Relaxed structures: MoS2

One point defect at a time was put into strained MoS2: S vacancy (site 1 of 2); S vacancy (site 2 of 2). The perfect cell has 36 atoms. Its lattice was held, and the atoms relaxed.

MoS2 (R3m), under +1.5% of biaxial strain in the (0001) plane, relaxed in PBE+D3(BJ) (VASP):
{"group": "R3m", "cell": {"a": 3.199, "c": 17.818}, "sites": [["Mo", "3a", 0, 0, 0.0003], ["S", "3a", 0, 0, 0.58], ["S", "3a", 0, 0, 0.7537]]}

A neutral S vacancy (site 1 of 2) in MoS2 (R3m), under +1.5% of biaxial strain in the (0001) plane, 36-atom cell, relaxed in PBE+D3(BJ) (VASP):
35
Lattice="6.3984 -1.847 -5.9394 -1.5996 -6.4647 5.9394 -3.1992 -7.3882 -5.9394" pbc="T T T"
Mo 3.195 -9.246 -11.851
S 1.592 -12.019 -7.467
S -0.011 -9.242 -7.476
S 3.188 -9.222 -7.508
S 1.605 -6.48 -7.508
Mo 3.234 -7.368 -5.992
Mo 4.796 -4.659 -5.974
Mo 1.627 -4.626 -5.959
Mo -0.011 -12.928 -5.912
Mo 1.602 -10.153 -5.937
Mo 0.006 -7.389 -5.937
S -0.005 -14.779 -4.368
S -1.676 -12.005 -4.394
S 1.601 -11.992 -4.377
S -3.237 -9.302 -4.394
S -0.013 -9.243 -4.396
S 3.237 -9.175 -4.417
S -1.587 -6.47 -4.377
S 1.67 -6.462 -4.417
S 3.224 -3.748 -4.404
S 1.629 -10.148 -1.56
S 0.024 -7.368 -1.56
S -1.594 -4.614 -1.579
S 1.591 -4.64 -1.55
S -0.024 -1.844 -1.55
S -3.214 -12.93 -1.527
S -1.601 -10.16 -1.542
S 3.21 -7.382 -1.517
Mo -3.199 -11.082 0.017
Mo -1.593 -8.284 -0.02
Mo 1.603 -8.31 0.013
Mo -0.037 -5.523 -0.035
Mo 1.571 -2.787 -0.004
S -1.574 -10.144 1.53
S -0.034 -7.34 1.535

A neutral S vacancy (site 2 of 2) in MoS2 (R3m), under +1.5% of biaxial strain in the (0001) plane, 36-atom cell, relaxed in PBE+D3(BJ) (VASP):
35
Lattice="6.3984 -1.847 -5.9394 -1.5996 -6.4647 5.9394 -3.1992 -7.3882 -5.9394" pbc="T T T"
S 0.028 -9.289 -7.483
S 3.163 -9.298 -7.485
S 1.596 -6.467 -7.51
Mo 0 -7.388 -5.961
Mo 3.196 -7.397 -5.965
Mo 4.799 -4.618 -5.968
Mo 1.603 -15.672 -5.934
Mo 0.035 -12.909 -5.907
Mo -1.574 -10.169 -5.934
Mo 1.597 -10.196 -5.911
S -0.011 -14.758 -4.385
S -1.589 -12.024 -4.385
S 1.603 -12.004 -4.375
S -3.205 -9.238 -4.408
S 0.021 -9.23 -4.389
S 3.176 -9.231 -4.389
S 1.6 -6.464 -4.422
S 4.796 -6.461 -4.417
S -1.585 -6.449 -4.389
S 3.201 -3.698 -4.417
S 1.597 -10.148 -1.568
S -0.015 -7.397 -1.551
S -1.592 -4.625 -1.568
S -3.232 -12.878 -1.544
S -1.672 -10.158 -1.546
S 3.235 -7.329 -1.539
S 1.669 -4.617 -1.539
S 0.023 -1.834 -1.542
Mo -3.233 -11.066 0.028
Mo -0.009 -11.081 -0.025
Mo -1.627 -8.327 0.002
Mo 1.603 -8.305 -0.016
Mo 0.008 -5.542 -0.016
S -0.002 -7.389 1.529
S -1.607 -10.181 1.55
